Trigonal W4Cr from first principles

The starting structure is that of W (Im-3m), with 1/5 of the W replaced by Cr in one ordered arrangement.

How was it computed?
We optimised the atoms and lattice with plane-wave PBE in VASP, keeping the symmetry. We then ran r2SCAN+rVV10 (VASP) on the result. For comparison we relaxed it with the machine-learned potential PET-OMat-S.

Computing times, on virtual CPUs of a shared server
Method | k-points | One run
PBE (VASP) | 9×9×9 | 2 min on 1 CPU
r2SCAN+rVV10 (VASP) | 9×9×9 | 4.8 min on 2 CPUs
PET-OMat-S | n/a | under 1 s on 1 CPU
One run is the wall time to compute the 5-atom cell from scratch, at fixed geometry with those k-points, plus any analysis of its bands, orbitals and charges, which differs between methods.

The density of states is a broadened average over interpolated bands, and can be 20% or more from the value at the Fermi level itself. The properties listed below are for a state with no moment on Cr.

Where are the atoms?
Trigonal, R-3m (No. 166, hexagonal axes), with a = 4.431 Å, c = 13.547 Å
Cr 3a (0, 0, 0)
W 6c (0, 0, 0.3986), 6c (0, 0, 0.1994)

What is known of its stability?
At 0 K, PET-OMat-S finds no imaginary vibration in a supercell of 40 atoms. In PBE it is unstable against its elements.

What does the calculation predict?
Property | Method and value
Formation energy (eV/atom) | PBE gives 0.058, PET-OMat-S gives 0.058
Volume per atom (Å³) | PBE gives 15.36, PET-OMat-S gives 15.35
Bulk modulus (GPa) | PET-OMat-S gives 275
Density of states at E_F (states/eV per atom) | PBE gives 0.55, r2SCAN+rVV10 gives 0.47

It has no band gap in PBE, and the states at the Fermi level are mainly W d and Cr d.